Relaxed structures: WCo3

The amount of Zn in WCo3 was varied, by putting it in place of one W atom in cells of 24 and 16 atoms. In each cell the atoms and the lattice relaxed.

Zn substituting for W in WCo3 (P63/mmc), 16.7% Zn, spin-polarized, relaxed in PBEsol:
{"group": "R32", "cell": {"a": 8.711, "c": 12.133}, "sites": [["Co", "9d", 0, 0.8278, 0], ["Co", "9e", 0, 0.5065, 0.5], ["Co", "18f", 0.0001, 0.8275, 0.6673], ["Co", "18f", 0.0008, 0.5058, 0.8335], ["W", "6c", 0, 0, 0.1689], ["W", "9d", 0, 0.3331, 0], ["Zn", "3b", 0, 0, 0.5]]}

Zn substituting for W in WCo3 (P63/mmc), 16.7% Zn, spin-polarized, relaxed in r2SCAN (doubtful):
{"group": "R32", "cell": {"a": 8.761, "c": 12.214}, "sites": [["Co", "9d", 0, 0.5066, 0], ["Co", "9e", 0, 0.8295, 0.5], ["Co", "18f", 0.0004, 0.8295, 0.1666], ["Co", "18f", 0.0013, 0.505, 0.3338], ["W", "6c", 0, 0, 0.3322], ["W", "9e", 0, 0.3327, 0.5], ["Zn", "3a", 0, 0, 0]]}

Zn substituting for W in WCo3 (P63/mmc), 25% Zn, spin-polarized, relaxed in PBEsol:
{"group": "P-6m2", "cell": {"a": 5.045, "c": 8.087}, "sites": [["Co", "3j", 0.5062, 0.0125, 0], ["Co", "3k", 0.5056, 0.0113, 0.5], ["Co", "6n", 0.3401, 0.1701, 0.2512], ["W", "1b", 0, 0, 0.5], ["W", "2h", "1/3", "2/3", 0.2504], ["Zn", "1a", 0, 0, 0]]}

Zn substituting for W in WCo3 (P63/mmc), 25% Zn, spin-polarized, relaxed in r2SCAN (doubtful):
{"group": "P-6m2", "cell": {"a": 5.066, "c": 8.224}, "sites": [["Co", "3j", 0.5052, 0.0104, 0], ["Co", "3k", 0.505, 0.0099, 0.5], ["Co", "6n", 0.335, 0.1675, 0.2502], ["W", "1b", 0, 0, 0.5], ["W", "2h", "1/3", "2/3", 0.2564], ["Zn", "1a", 0, 0, 0]]}
